Relaxed structures: TiNbRu4Al2

One point defect at a time was put into TiNbRu4Al2: Ru-on-Nb antisite; Ru vacancy (next to 4 Al, 3 Nb and 1 Ti); B interstitial. The perfect cell has 32 atoms. Its lattice was held, and the atoms relaxed.

TiNbRu4Al2 (R-3m), relaxed in PBE:
{"group": "R-3m", "cell": {"a": 4.34, "c": 21.26}, "sites": [["Al", "6c", 0, 0, 0.2485], ["Nb", "3a", 0, 0, 0], ["Ru", "6c", 0, 0, 0.1251], ["Ru", "6c", 0, 0, 0.3752], ["Ti", "3b", 0, 0, 0.5]]}

A neutral Ru-on-Nb antisite in TiNbRu4Al2 (R-3m), 32-atom cell, relaxed in PBE:
{"group": "R-3m", "cell": {"a": 8.68, "c": 21.26}, "sites": [["Al", "6c", 0, 0, 0.2485], ["Al", "18h", 0.0003, 0.5002, 0.7514], ["Nb", "9e", 0, 0.5, 0], ["Ru", "3a", 0, 0, 0], ["Ru", "6c", 0, 0, 0.1238], ["Ru", "6c", 0, 0, 0.3752], ["Ru", "18h", 0.0007, 0.5003, 0.8749], ["Ru", "18h", 0.0033, 0.5016, 0.6252], ["Ti", "3b", 0, 0, 0.5], ["Ti", "9d", 0, 0.5, 0.5]]}

A neutral Ru vacancy (next to 4 Al, 3 Nb and 1 Ti) in TiNbRu4Al2 (R-3m), 32-atom cell, relaxed in PBE:
{"group": "R3m", "cell": {"a": 8.68, "c": 21.26}, "sites": [["Al", "3a", 0, 0, 0.2501], ["Al", "3a", 0, 0, 0.7487], ["Al", "9b", 0.0033, 0.5016, 0.7491], ["Al", "9b", 0.1675, 0.335, 0.5845], ["Nb", "3a", 0, 0, 0.4996], ["Nb", "9b", 0.0093, 0.5047, 0.5011], ["Ru", "3a", 0, 0, 0.1257], ["Ru", "3a", 0, 0, 0.3749], ["Ru", "3a", 0, 0, 0.625], ["Ru", "9b", 0, 0.5, 0.1246], ["Ru", "9b", 0.0006, 0.5003, 0.8749], ["Ru", "9b", 0.167, 0.334, 0.7083], ["Ru", "9b", 0.167, 0.3341, 0.9585], ["Ti", "3a", 0, 0, 0.9988], ["Ti", "9b", 0.1672, 0.3344, 0.333]]}

A neutral B interstitial in TiNbRu4Al2 (R-3m), 32-atom cell, relaxed in PBE:
33
Lattice="-4.3402 -2.5058 7.0866 4.3402 -2.5058 7.0866 0 5.0117 7.0866" pbc="T T T"
Ru 0.063 -0.045 2.653
Al 0.019 0.017 5.27
Ru 0.01 2.519 6.135
Ru -2.149 -1.258 6.177
Ru 2.195 -1.232 6.245
Ru 0.01 -0.031 7.938
Al -0.316 2.33 8.612
Al -2.151 -1.235 8.877
Al 2.205 -1.226 8.886
Ru 0.073 -2.457 9.726
Ru -2.207 1.238 9.745
Ru 2.157 1.34 9.739
B 1.088 3.141 9.736
Ti 0.011 0.023 10.602
Ti -2.151 3.767 10.602
Ti -1.805 -3.541 10.885
Ru 0.05 2.541 11.446
Ru -2.143 -1.182 11.522
Ru 2.197 -1.231 11.477
Al 0.091 -2.446 12.415
Al -2.137 1.279 12.369
Al 2.188 1.271 12.356
Ru 0.001 0.031 13.263
Nb 2.127 -1.271 14.107
Nb 0.002 2.513 14.148
Nb -2.169 -1.233 14.16
Nb -4.328 2.507 14.16
Ru 2.143 1.287 15.025
Ru 0 -2.499 15.063
Ru -2.176 1.256 15.115
Al 0.019 0.017 15.964
Ti 0.007 -2.495 17.694
Ru 0.069 -0.002 18.609
